Relaxed structures: MgHgZn2S4

In MgHgZn2S4, every S atom was replaced by Se or Te. Each began in the structure of MgHgZn2S4, and the atoms and the lattice relaxed within its symmetry.

MgHgZn2S4 (R3m), relaxed in r2SCAN (our DFT code):
{"group": "R3m", "cell": {"a": 3.94, "c": 38.993}, "sites": [["Hg", "3a", 0, 0, 0.584], ["Mg", "3a", 0, 0, 0.0032], ["S", "3a", 0, 0, 0.0661], ["S", "3a", 0, 0, 0.478], ["S", "3a", 0, 0, 0.6487], ["S", "3a", 0, 0, 0.8892], ["Zn", "3a", 0, 0, 0.4182], ["Zn", "3a", 0, 0, 0.8295]]}

MgHgZn2S4 (R3m), relaxed in PBEsol (our DFT code):
{"group": "R3m", "cell": {"a": 3.919, "c": 38.73}, "sites": [["Hg", "3a", 0, 0, 0.4163], ["Mg", "3a", 0, 0, 0.9969], ["S", "3a", 0, 0, 0.1106], ["S", "3a", 0, 0, 0.3518], ["S", "3a", 0, 0, 0.5218], ["S", "3a", 0, 0, 0.9336], ["Zn", "3a", 0, 0, 0.1704], ["Zn", "3a", 0, 0, 0.5817]]}

MgHgZn2S4 (R3m), relaxed in LDA (CP2K):
{"group": "R3m", "cell": {"a": 3.89, "c": 38.474}, "sites": [["Hg", "3a", 0, 0, 0.4166], ["Mg", "3a", 0, 0, 0.9967], ["S", "3a", 0, 0, 0.1109], ["S", "3a", 0, 0, 0.3521], ["S", "3a", 0, 0, 0.5218], ["S", "3a", 0, 0, 0.933], ["Zn", "3a", 0, 0, 0.1706], ["Zn", "3a", 0, 0, 0.5815]]}

MgHgZn2Se4 (R3m), relaxed in PBEsol (our DFT code):
{"group": "R3m", "cell": {"a": 4.117, "c": 40.611}, "sites": [["Hg", "3a", 0, 0, 0.5833], ["Mg", "3a", 0, 0, 0.0029], ["Se", "3a", 0, 0, 0.0664], ["Se", "3a", 0, 0, 0.4784], ["Se", "3a", 0, 0, 0.6478], ["Se", "3a", 0, 0, 0.89], ["Zn", "3a", 0, 0, 0.4183], ["Zn", "3a", 0, 0, 0.8298]]}

MgHgZn2Se4 (R3m), relaxed in LDA (CP2K):
{"group": "R3m", "cell": {"a": 4.088, "c": 40.325}, "sites": [["Hg", "3a", 0, 0, 0.583], ["Mg", "3a", 0, 0, 0.003], ["Se", "3a", 0, 0, 0.0667], ["Se", "3a", 0, 0, 0.4785], ["Se", "3a", 0, 0, 0.6477], ["Se", "3a", 0, 0, 0.8898], ["Zn", "3a", 0, 0, 0.4183], ["Zn", "3a", 0, 0, 0.8297]]}

MgHgZn2Te4 (R3m), relaxed in PBEsol (our DFT code):
{"group": "R3m", "cell": {"a": 4.425, "c": 43.667}, "sites": [["Hg", "3a", 0, 0, 0.5824], ["Mg", "3a", 0, 0, 0.0026], ["Te", "3a", 0, 0, 0.0666], ["Te", "3a", 0, 0, 0.4789], ["Te", "3a", 0, 0, 0.6463], ["Te", "3a", 0, 0, 0.8909], ["Zn", "3a", 0, 0, 0.4186], ["Zn", "3a", 0, 0, 0.8305]]}

MgHgZn2Te4 (R3m), relaxed in LDA (CP2K):
{"group": "R3m", "cell": {"a": 4.397, "c": 43.447}, "sites": [["Hg", "3a", 0, 0, 0.5822], ["Mg", "3a", 0, 0, 0.0029], ["Te", "3a", 0, 0, 0.0669], ["Te", "3a", 0, 0, 0.4788], ["Te", "3a", 0, 0, 0.6463], ["Te", "3a", 0, 0, 0.8906], ["Zn", "3a", 0, 0, 0.4187], ["Zn", "3a", 0, 0, 0.8303]]}

MgHgZn2Se4 (R3m), held on the lattice of MgHgZn2S4, relaxed in r2SCAN (our DFT code):
{"group": "R3m", "cell": {"a": 3.94, "c": 38.994}, "sites": [["Hg", "3a", 0, 0, 0.5848], ["Mg", "3a", 0, 0, 0.0035], ["Se", "3a", 0, 0, 0.0661], ["Se", "3a", 0, 0, 0.4779], ["Se", "3a", 0, 0, 0.6492], ["Se", "3a", 0, 0, 0.889], ["Zn", "3a", 0, 0, 0.4176], ["Zn", "3a", 0, 0, 0.8288]]}

MgHgZn2Se4 (R3m), held on the lattice of MgHgZn2S4, relaxed in PBEsol (our DFT code):
{"group": "R3m", "cell": {"a": 3.919, "c": 38.73}, "sites": [["Hg", "3a", 0, 0, 0.5845], ["Mg", "3a", 0, 0, 0.0036], ["Se", "3a", 0, 0, 0.0665], ["Se", "3a", 0, 0, 0.4781], ["Se", "3a", 0, 0, 0.6488], ["Se", "3a", 0, 0, 0.889], ["Zn", "3a", 0, 0, 0.4176], ["Zn", "3a", 0, 0, 0.8287]]}

MgHgZn2Se4 (R3m), held on the lattice of MgHgZn2S4, relaxed in LDA (CP2K):
{"group": "R3m", "cell": {"a": 3.89, "c": 38.477}, "sites": [["Hg", "3a", 0, 0, 0.5843], ["Mg", "3a", 0, 0, 0.0038], ["Se", "3a", 0, 0, 0.0667], ["Se", "3a", 0, 0, 0.478], ["Se", "3a", 0, 0, 0.6488], ["Se", "3a", 0, 0, 0.8889], ["Zn", "3a", 0, 0, 0.4176], ["Zn", "3a", 0, 0, 0.8286]]}
